Relaxed structures: Au7Al

In Au7Al, every Au atom was replaced by Cd or Hg. Each began in the structure of Au7Al, and the atoms and the lattice relaxed within its symmetry.

Au7Al (Fm-3m), unstable to distortion according to a learned potential, relaxed in PBEsol (VASP):
{"group": "Fm-3m", "cell": {"a": 8.129}, "sites": [["Al", "4b", 0, 0, 0.5], ["Au", "4a", 0, 0, 0], ["Au", "24d", 0, 0.25, 0.25]]}

Au7Al (Fm-3m), unstable to distortion according to a learned potential, relaxed in PBEsol+D3(BJ)-ATM (our DFT code):
{"group": "Fm-3m", "cell": {"a": 8.065}, "sites": [["Al", "4b", 0, 0, 0.5], ["Au", "4a", 0, 0, 0], ["Au", "24d", 0, 0.25, 0.25]]}

Au7Al (Fm-3m), unstable to distortion according to a learned potential, relaxed in r2SCAN+SOC (our DFT code):
{"group": "Fm-3m", "cell": {"a": 8.176}, "sites": [["Al", "4b", 0, 0, 0.5], ["Au", "4a", 0, 0, 0], ["Au", "24d", 0, 0.25, 0.25]]}

Au7Al (Fm-3m), unstable to distortion according to a learned potential, relaxed in mBEEF (VASP):
{"group": "Fm-3m", "cell": {"a": 8.106}, "sites": [["Al", "4b", 0, 0, 0.5], ["Au", "4a", 0, 0, 0], ["Au", "24d", 0, 0.25, 0.25]]}

Au7Al (Fm-3m), unstable to distortion according to a learned potential, relaxed in HSE06 (our DFT code):
{"group": "Fm-3m", "cell": {"a": 8.206}, "sites": [["Al", "4b", 0, 0, 0.5], ["Au", "4a", 0, 0, 0], ["Au", "24d", 0, 0.25, 0.25]]}

Cd7Al (Fm-3m), unstable to distortion according to a learned potential, relaxed in PBEsol (VASP):
{"group": "Fm-3m", "cell": {"a": 8.702}, "sites": [["Al", "4b", 0, 0, 0.5], ["Cd", "4a", 0, 0, 0], ["Cd", "24d", 0, 0.25, 0.25]]}

Cd7Al (Fm-3m), unstable to distortion according to a learned potential, relaxed in PBEsol+D3(BJ)-ATM (our DFT code):
{"group": "Fm-3m", "cell": {"a": 8.571}, "sites": [["Al", "4b", 0, 0, 0.5], ["Cd", "4a", 0, 0, 0], ["Cd", "24d", 0, 0.25, 0.25]]}

Cd7Al (Fm-3m), unstable to distortion according to a learned potential, relaxed in r2SCAN+SOC (our DFT code):
{"group": "Fm-3m", "cell": {"a": 8.782}, "sites": [["Al", "4b", 0, 0, 0.5], ["Cd", "4a", 0, 0, 0], ["Cd", "24d", 0, 0.25, 0.25]]}

Cd7Al (Fm-3m), unstable to distortion according to a learned potential, relaxed in mBEEF (VASP):
{"group": "Fm-3m", "cell": {"a": 8.788}, "sites": [["Al", "4b", 0, 0, 0.5], ["Cd", "4a", 0, 0, 0], ["Cd", "24d", 0, 0.25, 0.25]]}

Cd7Al (Fm-3m), unstable to distortion according to a learned potential, relaxed in HSE06 (our DFT code):
{"group": "Fm-3m", "cell": {"a": 8.856}, "sites": [["Al", "4b", 0, 0, 0.5], ["Cd", "4a", 0, 0, 0], ["Cd", "24d", 0, 0.25, 0.25]]}

Hg7Al (Fm-3m), unstable to distortion according to a learned potential, relaxed in PBEsol (VASP):
{"group": "Fm-3m", "cell": {"a": 8.959}, "sites": [["Al", "4b", 0, 0, 0.5], ["Hg", "4a", 0, 0, 0], ["Hg", "24d", 0, 0.25, 0.25]]}

Hg7Al (Fm-3m), unstable to distortion according to a learned potential, relaxed in PBEsol+D3(BJ)-ATM (our DFT code):
{"group": "Fm-3m", "cell": {"a": 8.776}, "sites": [["Al", "4b", 0, 0, 0.5], ["Hg", "4a", 0, 0, 0], ["Hg", "24d", 0, 0.25, 0.25]]}

Hg7Al (Fm-3m), unstable to distortion according to a learned potential, relaxed in r2SCAN+SOC (our DFT code):
{"group": "Fm-3m", "cell": {"a": 9.063}, "sites": [["Al", "4b", 0, 0, 0.5], ["Hg", "4a", 0, 0, 0], ["Hg", "24d", 0, 0.25, 0.25]]}

Hg7Al (Fm-3m), unstable to distortion according to a learned potential, relaxed in mBEEF (VASP):
{"group": "Fm-3m", "cell": {"a": 9.319}, "sites": [["Al", "4b", 0, 0, 0.5], ["Hg", "4a", 0, 0, 0], ["Hg", "24d", 0, 0.25, 0.25]]}

Hg7Al (Fm-3m), unstable to distortion according to a learned potential, relaxed in HSE06 (our DFT code):
{"group": "Fm-3m", "cell": {"a": 9.172}, "sites": [["Al", "4b", 0, 0, 0.5], ["Hg", "4a", 0, 0, 0], ["Hg", "24d", 0, 0.25, 0.25]]}

Hg7Al (Fm-3m), held on the lattice of Au7Al, relaxed in r2SCAN (our DFT code):
{"group": "Fm-3m", "cell": {"a": 8.2}, "sites": [["Al", "4b", 0, 0, 0.5], ["Hg", "4a", 0, 0, 0], ["Hg", "24d", 0, 0.25, 0.25]]}

Hg7Al (Fm-3m), held on the lattice of Au7Al, relaxed in PBEsol (VASP):
{"group": "Fm-3m", "cell": {"a": 8.13}, "sites": [["Al", "4b", 0, 0, 0.5], ["Hg", "4a", 0, 0, 0], ["Hg", "24d", 0, 0.25, 0.25]]}

Hg7Al (Fm-3m), held on the lattice of Au7Al, relaxed in PBEsol+D3(BJ)-ATM (our DFT code):
{"group": "Fm-3m", "cell": {"a": 8.065}, "sites": [["Al", "4b", 0, 0, 0.5], ["Hg", "4a", 0, 0, 0], ["Hg", "24d", 0, 0.25, 0.25]]}

Hg7Al (Fm-3m), held on the lattice of Au7Al, relaxed in r2SCAN+SOC (our DFT code):
{"group": "Fm-3m", "cell": {"a": 8.176}, "sites": [["Al", "4b", 0, 0, 0.5], ["Hg", "4a", 0, 0, 0], ["Hg", "24d", 0, 0.25, 0.25]]}

Hg7Al (Fm-3m), held on the lattice of Au7Al, relaxed in mBEEF (VASP):
{"group": "Fm-3m", "cell": {"a": 8.106}, "sites": [["Al", "4b", 0, 0, 0.5], ["Hg", "4a", 0, 0, 0], ["Hg", "24d", 0, 0.25, 0.25]]}

Hg7Al (Fm-3m), held on the lattice of Au7Al, relaxed in HSE06 (our DFT code):
{"group": "Fm-3m", "cell": {"a": 8.206}, "sites": [["Al", "4b", 0, 0, 0.5], ["Hg", "4a", 0, 0, 0], ["Hg", "24d", 0, 0.25, 0.25]]}
